Relaxed structures: BaNdMn2O6

In BaNdMn2O6, every Nd atom was replaced by Y, Ce or Lu. Each began in the structure of BaNdMn2O6, and the atoms and the lattice relaxed within its symmetry.

BaNdMn2O6 (P4/mmm), spin-polarized, unstable to distortion according to a learned potential, relaxed in PBEsol (VASP):
{"group": "P4/mmm", "cell": {"a": 3.846, "c": 7.701}, "sites": [["Ba", "1a", 0, 0, 0], ["Mn", "2h", 0.5, 0.5, 0.2536], ["Nd", "1b", 0, 0, 0.5], ["O", "1c", 0.5, 0.5, 0], ["O", "1d", 0.5, 0.5, 0.5], ["O", "4i", 0, 0.5, 0.2727]]}

BaYMn2O6 (P4/mmm), spin-polarized, unstable to distortion according to a learned potential, relaxed in PBEsol+U (our DFT code):
{"group": "P4/mmm", "cell": {"a": 3.828, "c": 7.636}, "sites": [["Ba", "1a", 0, 0, 0], ["Mn", "2h", 0.5, 0.5, 0.2559], ["O", "1c", 0.5, 0.5, 0], ["O", "1d", 0.5, 0.5, 0.5], ["O", "4i", 0, 0.5, 0.2787], ["Y", "1b", 0, 0, 0.5]]}

BaCeMn2O6 (P4/mmm), spin-polarized, unstable to distortion according to a learned potential, relaxed in PBEsol+U (our DFT code):
{"group": "P4/mmm", "cell": {"a": 3.857, "c": 7.727}, "sites": [["Ba", "1a", 0, 0, 0], ["Ce", "1b", 0, 0, 0.5], ["Mn", "2h", 0.5, 0.5, 0.2539], ["O", "1c", 0.5, 0.5, 0], ["O", "1d", 0.5, 0.5, 0.5], ["O", "4i", 0, 0.5, 0.2763]]}

BaLuMn2O6 (P4/mmm), spin-polarized, unstable to distortion according to a learned potential, relaxed in PBEsol+U (our DFT code):
{"group": "P4/mmm", "cell": {"a": 3.821, "c": 7.604}, "sites": [["Ba", "1a", 0, 0, 0], ["Lu", "1b", 0, 0, 0.5], ["Mn", "2h", 0.5, 0.5, 0.257], ["O", "1c", 0.5, 0.5, 0], ["O", "1d", 0.5, 0.5, 0.5], ["O", "4i", 0, 0.5, 0.2813]]}

BaLuMn2O6 (P4/mmm), spin-polarized, unstable to distortion according to a learned potential, relaxed in OFR2 (VASP):
{"group": "P4/mmm", "cell": {"a": 3.83, "c": 7.633}, "sites": [["Ba", "1a", 0, 0, 0], ["Lu", "1b", 0, 0, 0.5], ["Mn", "2h", 0.5, 0.5, 0.2572], ["O", "1c", 0.5, 0.5, 0], ["O", "1d", 0.5, 0.5, 0.5], ["O", "4i", 0, 0.5, 0.2817]]}
